Relaxed structures: GdCuOSe

In GdCuOSe, one Se atom in 8 was replaced by As, Sb or I. All runs used one cell of 32 atoms, in which the atoms and the lattice relaxed.

As substituting for Se in GdCuOSe (P4/nmm), 1 in 8, spin-polarized, relaxed in PBEsol:
{"group": "I4mm", "cell": {"a": 7.747, "c": 17.2}, "sites": [["As", "2a", 0, 0, 0.4093], ["Cu", "8d", 0, 0.2418, 0.4968], ["Cu", "8d", 0, 0.2494, 0.0009], ["Gd", "2a", 0, 0, 0.1836], ["Gd", "2a", 0, 0, 0.684], ["Gd", "4b", 0, 0.5, 0.1831], ["Gd", "8c", 0.2488, 0.2488, 0.3176], ["O", "8d", 0, 0.2504, 0.7505], ["O", "8d", 0, 0.2508, 0.2498], ["Se", "2a", 0, 0, 0.9104], ["Se", "4b", 0, 0.5, 0.4127], ["Se", "8c", 0.2499, 0.2499, 0.0896]]}

As substituting for Se in GdCuOSe (P4/nmm), 1 in 8, spin-polarized, relaxed in r2SCAN:
{"group": "I4mm", "cell": {"a": 7.816, "c": 17.532}, "sites": [["As", "2a", 0, 0, 0.41], ["Cu", "8d", 0, 0.2399, 0.4959], ["Cu", "8d", 0, 0.2485, 0.0014], ["Gd", "2a", 0, 0, 0.1847], ["Gd", "2a", 0, 0, 0.6853], ["Gd", "4b", 0, 0.5, 0.1842], ["Gd", "8c", 0.2488, 0.2488, 0.3165], ["O", "8d", 0, 0.2504, 0.7506], ["O", "8d", 0, 0.2508, 0.2498], ["Se", "2a", 0, 0, 0.911], ["Se", "4b", 0, 0.5, 0.4141], ["Se", "8c", 0.2498, 0.2498, 0.589]]}

Sb substituting for Se in GdCuOSe (P4/nmm), 1 in 8, spin-polarized, relaxed in PBEsol:
{"group": "I4mm", "cell": {"a": 7.769, "c": 17.402}, "sites": [["Cu", "8d", 0, 0.2481, 0.9992], ["Cu", "8d", 0, 0.2552, 0.5051], ["Gd", "2a", 0, 0, 0.1849], ["Gd", "2a", 0, 0, 0.6806], ["Gd", "4b", 0, 0.5, 0.1821], ["Gd", "8c", 0.2487, 0.2487, 0.8144], ["O", "8d", 0, 0.2491, 0.7475], ["O", "8d", 0, 0.2524, 0.2494], ["Sb", "2a", 0, 0, 0.4126], ["Se", "2a", 0, 0, 0.9086], ["Se", "4b", 0, 0.5, 0.4125], ["Se", "8c", 0.2449, 0.2449, 0.0905]]}

Sb substituting for Se in GdCuOSe (P4/nmm), 1 in 8, spin-polarized, relaxed in r2SCAN:
{"group": "I4mm", "cell": {"a": 7.837, "c": 17.74}, "sites": [["Cu", "8d", 0, 0.2477, 0.9997], ["Cu", "8d", 0, 0.253, 0.5039], ["Gd", "2a", 0, 0, 0.1855], ["Gd", "2a", 0, 0, 0.6824], ["Gd", "4b", 0, 0.5, 0.1833], ["Gd", "8c", 0.249, 0.249, 0.8134], ["O", "8d", 0, 0.2494, 0.7479], ["O", "8d", 0, 0.2522, 0.2492], ["Sb", "2a", 0, 0, 0.4129], ["Se", "2a", 0, 0, 0.9094], ["Se", "4b", 0, 0.5, 0.4137], ["Se", "8c", 0.2456, 0.2456, 0.09]]}

I substituting for Se in GdCuOSe (P4/nmm), 1 in 8, spin-polarized, relaxed in PBEsol:
{"group": "I4mm", "cell": {"a": 7.869, "c": 17.442}, "sites": [["Cu", "8d", 0, 0.231, 0.996], ["Cu", "8d", 0, 0.338, 0.5206], ["Gd", "2a", 0, 0, 0.1824], ["Gd", "2a", 0, 0, 0.6789], ["Gd", "4b", 0, 0.5, 0.1858], ["Gd", "8c", 0.248, 0.248, 0.8117], ["I", "2a", 0, 0, 0.4234], ["O", "8d", 0, 0.2469, 0.7458], ["O", "8d", 0, 0.2488, 0.2489], ["Se", "2a", 0, 0, 0.9024], ["Se", "4b", 0, 0.5, 0.4006], ["Se", "8c", 0.2459, 0.2459, 0.087]]}

I substituting for Se in GdCuOSe (P4/nmm), 1 in 8, spin-polarized, relaxed in r2SCAN:
{"group": "I4mm", "cell": {"a": 7.939, "c": 17.79}, "sites": [["Cu", "8d", 0, 0.2303, 0.9973], ["Cu", "8d", 0, 0.3444, 0.5229], ["Gd", "2a", 0, 0, 0.1826], ["Gd", "2a", 0, 0, 0.68], ["Gd", "4b", 0, 0.5, 0.1862], ["Gd", "8c", 0.2483, 0.2483, 0.8101], ["I", "2a", 0, 0, 0.4189], ["O", "8d", 0, 0.2466, 0.7456], ["O", "8d", 0, 0.2485, 0.2479], ["Se", "2a", 0, 0, 0.904], ["Se", "4b", 0, 0.5, 0.4003], ["Se", "8c", 0.2472, 0.2472, 0.0865]]}
